Relaxed structures: SnS2

In a sheet of SnS2, every Sn atom was replaced by Zr, Hf or Ta. Each began in the structure of SnS2, and the atoms and the in-plane lattice relaxed within its symmetry.

A sheet of SnS2, relaxed in rev-vdW-DF2 (VASP):
3
Lattice="3.6725 0 0 -1.8362 3.1805 0 0 0 15.9654" pbc="T T F"
S 0 2.12 6.496
Sn 0 0 7.983
S 1.836 1.06 9.469

A sheet of SnS2, relaxed in MS2 (GPAW):
3
Lattice="3.6537 0 0 -1.8268 3.1642 0 0 0 15.9654" pbc="T T F"
S 0 2.109 6.521
Sn 0 0 7.983
S 1.827 1.055 9.444

A sheet of SnS2, relaxed in LDA (SIESTA):
3
Lattice="3.6461 0 0 -1.823 3.1576 0 0 0 15.9654" pbc="T T F"
S 0 2.105 6.496
Sn 0 0 7.983
S 1.823 1.053 9.47

A sheet of ZrS2, relaxed in MS2 (GPAW):
3
Lattice="3.6753 0 0 -1.8377 3.1829 0 0 0 16.0055" pbc="T T F"
S 0 2.122 6.56
Zr 0 0 8.003
S 1.838 1.061 9.445

A sheet of HfS2, relaxed in MS2 (GPAW):
3
Lattice="3.6266 0 0 -1.8133 3.1408 0 0 0 15.994" pbc="T T F"
S 0 2.094 6.557
Hf 0 0 7.997
S 1.813 1.047 9.437

A sheet of TaS2, relaxed in MS2 (GPAW):
3
Lattice="3.3571 0 0 -1.6786 2.9074 0 0 0 15.9596" pbc="T T F"
S 0 1.938 6.45
Ta 0 0 7.98
S 1.679 0.969 9.509

A sheet of ZrS2, held on the lattice of SnS2, relaxed in r2SCAN (VASP):
3
Lattice="3.6697 0 0 -1.8348 3.178 0 0 0 15.9654" pbc="T T F"
S 0 2.119 6.537
Zr 0 0 7.983
S 1.835 1.059 9.429

A sheet of ZrS2, held on the lattice of SnS2, relaxed in MS2 (GPAW):
3
Lattice="3.6538 0 0 -1.8269 3.1643 0 0 0 15.9654" pbc="T T F"
S 0 2.11 6.53
Zr 0 0 7.983
S 1.827 1.055 9.435

A sheet of ZrS2, held on the lattice of SnS2, relaxed in LDA (SIESTA):
3
Lattice="3.6462 0 0 -1.8231 3.1577 0 0 0 15.9654" pbc="T T F"
S 0 2.105 6.552
Zr 0 0 7.983
S 1.823 1.053 9.414
